Crystal record: DyNiGa (Pnma)

The starting structure is Materials Project mp-1102760.

Method
VASP relaxed the atoms and the lattice in PBE, with PBE PAW potentials (Ni_pv, Ga_d, Dy_3), a 520 eV cutoff, Gaussian smearing of 0.1 eV and 4×6×4 k-points along the computed cell's own vectors. The spins are collinear and spin–orbit coupling is left out, so no moment has an orbital part. An atom's moment is the part within a sphere round it, so the atoms' moments needn't add up to the cell's.

Computing times, on virtual CPUs of a shared server
Method | k-points | Work | Runs | Total CPU time
PBE (VASP) | 4×6×4 | 1 cell of 12 atoms, relaxed | 6 | 8.6 h
A total includes any relaxation, mostly from another method's geometry, and further runs for band edges, spin states, other properties or references, whose cells and meshes can differ.

The 4f electrons of Dy are frozen in the core, as in Dy³⁺, so no computed moment includes theirs. By Hund's rules the free ion has 10 μB, from spin and orbit together, and a crystal's field can lower that. The PBE formation energy is against the pure elements, each relaxed by the same method, and has no fitted corrections. In a test on known compounds, such values lay typically 0.05 eV per atom from measured enthalpies, and over 0.18 in one case of ten. It doesn't show whether the crystal is stable against other compounds.

Structure
The crystal is orthorhombic, Pnma (No. 62), with a = 6.843 Å, b = 4.279 Å, c = 7.346 Å. These and the sites are of the conventional cell, and the computed one has 12 atoms.

Element | Site | Position | Spin moment in PBE, without the 4f electrons of Dy (μB)
Ni | 4c | 0.2127, 3/4, 0.4028 | 0.00
Ga | 4c | 0.1726, 1/4, 0.5762 | 0.00
Dy | 4c | 0.0198, 1/4, 0.1945 | 0.00

Results
Net spin moment of the 12-atom cell, without the 4f electrons of Dy: PBE gives 0.00 μB
Formation energy: PBE gives −0.645 eV/atom
Volume: PBE gives 17.93 Å³ per atom

In PBE the state given has no atom with a moment of 0.1 μB or more, and no gap or one of under 0.1 eV. Its spins started with sizes of 1.5 μB on Ni. The crystal was first relaxed from a start with parallel spins, and two other patterns of signs were then tried at that geometry. Both ended with much the same moments as the first. An order that wasn't tried may lie lower. The relaxation kept the symmetry of the atoms and their starting spins. Any distortions of under 0.02 Å were then averaged out.